Crystal record: NdFe4Al8 (I4/mmm)

The starting structure is Materials Project mp-1104273.

Method
VASP relaxed the atoms and the lattice in PBE, with PBE PAW potentials (Al, Fe_pv, Nd_3), a 520 eV cutoff, Gaussian smearing of 0.1 eV and 6×6×6 k-points along the computed cell's own vectors. The spins are collinear and spin–orbit coupling is left out, so no moment has an orbital part. An atom's moment is the part within a sphere round it, so the atoms' moments needn't add up to the cell's. In a test, such moments on V to Ni lay typically 0.2 to 0.4 μB from measured ordered moments. In a test, a search of spin orders like the one below ended with antiparallel spins for three in four known antiferromagnets, and with parallel ones for seven in eight ferromagnets.

Computing times, on virtual CPUs of a shared server
Method | k-points | Work | Runs | Total CPU time
PBE (VASP) | 6×6×6 | 1 cell of 13 atoms, relaxed | 6 | 3.7 h
A total includes any relaxation, mostly from another method's geometry, and further runs for band edges, spin states, other properties or references, whose cells and meshes can differ.

The 4f electrons of Nd are frozen in the core, as in Nd³⁺, so no computed moment includes theirs. By Hund's rules the free ion has 3.27 μB, from spin and orbit together, and a crystal's field can lower that. The PBE formation energy is against the pure elements, each relaxed by the same method, and has no fitted corrections. In a test on known compounds, such values lay typically 0.05 eV per atom from measured enthalpies, and over 0.18 in one case of ten. It doesn't show whether the crystal is stable against other compounds.

Structure
The crystal is tetragonal (I4/mmm). Its 13-atom cell in fractional coordinates:
a, b, c = 6.7, 6.7, 6.7 Å; α, β, γ = 98.12°, 98.12°, 135.84°
Al 0.3424 0 0.3424
Al 0.6576 0 0.6576
Al 0 0.6576 0.6576
Al 0 0.3424 0.3424
Al 0.2759 0.5 0.7759
Al 0.7241 0.5 0.2241
Al 0.5 0.7241 0.2241
Al 0.5 0.2759 0.7759
Fe 0 0 0.5
Fe 0.5 0.5 0.5
Fe 0 0.5 0
Fe 0.5 0 0
Nd 0 0 0

Spin moments in μB, without the 4f electrons of Nd, in the same order of atoms:
PBE: −0.02 −0.02 −0.02 −0.02 −0.02 −0.02 −0.02 −0.02 1.53 1.53 1.53 1.53 −0.06

Results
Property | Method and value
Net spin moment of the 13-atom cell, without the 4f electrons of Nd | PBE gives 5.62 μB
Formation energy | PBE gives −0.404 eV/atom
Volume | PBE gives 14.93 Å³ per atom

In PBE the state given has parallel spins, and no gap or one of under 0.1 eV. Its spins started with sizes of 3 μB on Fe. The crystal was first relaxed from a start with parallel spins, and two other patterns of signs were then tried at that geometry. The first state is the one given. The nearest other had antiparallel spins that cancel, and lay 5 meV per atom of Fe above it. So small a difference leaves the true order open. The relaxation kept the symmetry of the atoms and their starting spins. Any distortions of under 0.02 Å were then averaged out.